Relaxed structures: Ni5Al3

In Ni5Al3, every Ni atom was replaced by Cu, Pd or Pt. Each began in the structure of Ni5Al3, and the atoms and the lattice relaxed within its symmetry.

Cu5Al3 (Cmmm), unstable to distortion according to a learned potential, relaxed in r2SCAN (VASP):
{"group": "Cmmm", "cell": {"a": 5.987, "b": 8.156, "c": 4.081}, "sites": [["Al", "2b", 0, 0.5, 0], ["Al", "4j", 0, 0.2371, 0.5], ["Cu", "2a", 0, 0, 0], ["Cu", "4e", 0.25, 0.25, 0], ["Cu", "4h", 0.235, 0.5, 0.5]]}

Cu5Al3 (Cmmm), unstable to distortion according to a learned potential, relaxed in PBEsol (VASP):
{"group": "Cmmm", "cell": {"a": 6.079, "b": 8.07, "c": 4.052}, "sites": [["Al", "2b", 0, 0.5, 0], ["Al", "4j", 0, 0.2315, 0.5], ["Cu", "2a", 0, 0, 0], ["Cu", "4e", 0.25, 0.25, 0], ["Cu", "4h", 0.2276, 0.5, 0.5]]}

Cu5Al3 (Cmmm), unstable to distortion according to a learned potential, relaxed in LDA (Quantum ESPRESSO):
{"group": "Cmmm", "cell": {"a": 6.01, "b": 7.961, "c": 4.0}, "sites": [["Al", "2b", 0, 0.5, 0], ["Al", "4j", 0, 0.2305, 0.5], ["Cu", "2a", 0, 0, 0], ["Cu", "4e", 0.25, 0.25, 0], ["Cu", "4h", 0.2265, 0.5, 0.5]]}

Pd5Al3 (Cmmm), relaxed in LDA (Quantum ESPRESSO):
{"group": "Cmmm", "cell": {"a": 7.114, "b": 7.949, "c": 3.904}, "sites": [["Al", "2b", 0, 0.5, 0], ["Al", "4j", 0, 0.2148, 0.5], ["Pd", "2a", 0, 0, 0], ["Pd", "4e", 0.25, 0.25, 0], ["Pd", "4h", 0.2111, 0.5, 0.5]]}

Pt5Al3 (Cmmm), relaxed in LDA (Quantum ESPRESSO):
{"group": "Cmmm", "cell": {"a": 7.315, "b": 7.878, "c": 3.915}, "sites": [["Al", "2b", 0, 0.5, 0], ["Al", "4j", 0, 0.217, 0.5], ["Pt", "2a", 0, 0, 0], ["Pt", "4e", 0.25, 0.25, 0], ["Pt", "4h", 0.2095, 0.5, 0.5]]}

Pd5Al3 (Cmmm), held on the lattice of Ni5Al3, relaxed in r2SCAN (VASP):
{"group": "Cmmm", "cell": {"a": 6.581, "b": 7.393, "c": 3.728}, "sites": [["Al", "2b", 0, 0.5, 0], ["Al", "4j", 0, 0.2208, 0.5], ["Pd", "2a", 0, 0, 0], ["Pd", "4e", 0.25, 0.25, 0], ["Pd", "4h", 0.2138, 0.5, 0.5]]}

Pd5Al3 (Cmmm), held on the lattice of Ni5Al3, relaxed in PBEsol (VASP):
{"group": "Cmmm", "cell": {"a": 6.588, "b": 7.387, "c": 3.721}, "sites": [["Al", "2b", 0, 0.5, 0], ["Al", "4j", 0, 0.2205, 0.5], ["Pd", "2a", 0, 0, 0], ["Pd", "4e", 0.25, 0.25, 0], ["Pd", "4h", 0.2143, 0.5, 0.5]]}

Pd5Al3 (Cmmm), held on the lattice of Ni5Al3, relaxed in LDA (Quantum ESPRESSO):
{"group": "Cmmm", "cell": {"a": 6.528, "b": 7.304, "c": 3.678}, "sites": [["Al", "2b", 0, 0.5, 0], ["Al", "4j", 0, 0.2204, 0.5], ["Pd", "2a", 0, 0, 0], ["Pd", "4e", 0.25, 0.25, 0], ["Pd", "4h", 0.2138, 0.5, 0.5]]}
